BaCaCd4Sb4 (P2/m)

The starting structure is that of BaCd2P2 (P-3m1), with half of the Ba replaced by Ca and P replaced by Sb in one ordered arrangement.

PBE: plane-wave DFT, gave the structure
PET-OMat-S: machine-learned potential, relaxed for itself
r2SCAN: meta-GGA DFT, at the PBE geometry

Computing times, on virtual CPUs of a shared Intel Xeon (Granite Rapids) server
Method | k-points | One run
PBE | 4×6×4 | 69 s on 1 CPU
r2SCAN | 4×6×4 | 2.9 min on 1 CPU
PET-OMat-S | n/a | under 1 s on 1 CPU
One run is the wall time to compute the 10-atom cell from scratch, at fixed geometry with those k-points, plus any analysis of its bands, orbitals and charges, which differs between methods.

The density of states is a broadened average over interpolated bands, and can be 20% or more from the value at the Fermi level itself. The orbitals' densities at the program's own Fermi level add up to more than the PBE density of states. Two such values in three are over 10% too low, and some by half.

The crystal is monoclinic (P2/m). Its primitive cell in extended XYZ format, in Å:
10
Lattice="0 -0.032 7.9159 4.8067 0 0 0 8.271 -0.0012" pbc="T T T"
Ca 0 0 0
Cd 0 2.714 2.81
Cd 2.403 1.377 4.882
Cd 2.403 6.862 3.033
Cd 0 5.525 5.105
Sb 0 2.676 5.835
Sb 2.403 1.255 1.879
Sb 2.403 6.984 6.035
Sb 0 5.563 2.079
Ba 2.403 4.135 -0.001

At 0 K, PBE finds no imaginary vibration at the zone centre.

Property | PBE | PET-OMat-S | r2SCAN
Band gap (eV) | 0.00 | n/a | 0.26
Formation energy (eV/atom) | −0.505 | −0.485 | n/a
Volume per atom (Å³) | 31.47 | 31.66 | n/a
Bulk modulus (GPa) | 37 | 36 | n/a
Density of states at E_F (states/eV per atom) | 0.03 | n/a | n/a
Shear modulus (GPa) | 18 | 15 | n/a
Highest phonon at Γ (cm⁻¹) | 146 | 142 | n/a

It has no band gap in PBE, and the states at the Fermi level are mainly Sb p and Cd s.